Relaxed structures: Zr3TaSe8

In Zr3TaSe8, every Se atom was replaced by S or Te. Each began in the structure of Zr3TaSe8, and the atoms and the lattice relaxed within its symmetry.

Zr3TaSe8 (P2/m), relaxed in r2SCAN+D3(BJ) (VASP):
{"group": "P2/m", "cell": {"a": 6.188, "b": 3.697, "c": 12.841, "beta": 90.04}, "sites": [["Se", "2m", 0.258, 0, 0.8307], ["Se", "2m", 0.2589, 0, 0.341], ["Se", "2n", 0.2527, 0.5, 0.5768], ["Se", "2n", 0.2591, 0.5, 0.0853], ["Ta", "1c", 0, 0, 0.5], ["Zr", "1a", 0, 0, 0], ["Zr", "2n", 0.001, 0.5, 0.2523]]}

Zr3TaS8 (P2/m), relaxed in PBE+D3(BJ) (GPAW):
{"group": "P2/m", "cell": {"a": 5.717, "b": 3.538, "c": 12.295, "beta": 90.03}, "sites": [["S", "2m", 0.2604, 0, 0.8304], ["S", "2m", 0.2633, 0, 0.3415], ["S", "2n", 0.2575, 0.5, 0.5765], ["S", "2n", 0.2619, 0.5, 0.0855], ["Ta", "1c", 0, 0, 0.5], ["Zr", "1a", 0, 0, 0], ["Zr", "2n", 0.0012, 0.5, 0.2527]]}

Zr3TaS8 (P2/m), held on the lattice of Zr3TaSe8, relaxed in r2SCAN+D3(BJ) (VASP):
{"group": "P2/m", "cell": {"a": 6.19, "b": 3.697, "c": 12.842, "beta": 90.04}, "sites": [["S", "2m", 0.2312, 0, 0.8303], ["S", "2m", 0.2318, 0, 0.3423], ["S", "2n", 0.2271, 0.5, 0.5752], ["S", "2n", 0.2299, 0.5, 0.0859], ["Ta", "1c", 0, 0, 0.5], ["Zr", "1a", 0, 0, 0], ["Zr", "2n", 0.0015, 0.5, 0.7467]]}

Zr3TaS8 (P2/m), held on the lattice of Zr3TaSe8, relaxed in PBE+D3(BJ) (GPAW):
{"group": "P2/m", "cell": {"a": 6.043, "b": 3.644, "c": 12.651, "beta": 90.02}, "sites": [["S", "2m", 0.241, 0, 0.8303], ["S", "2m", 0.2423, 0, 0.3417], ["S", "2n", 0.238, 0.5, 0.5757], ["S", "2n", 0.2407, 0.5, 0.0857], ["Ta", "1c", 0, 0, 0.5], ["Zr", "1a", 0, 0, 0], ["Zr", "2n", 0.0006, 0.5, 0.7472]]}
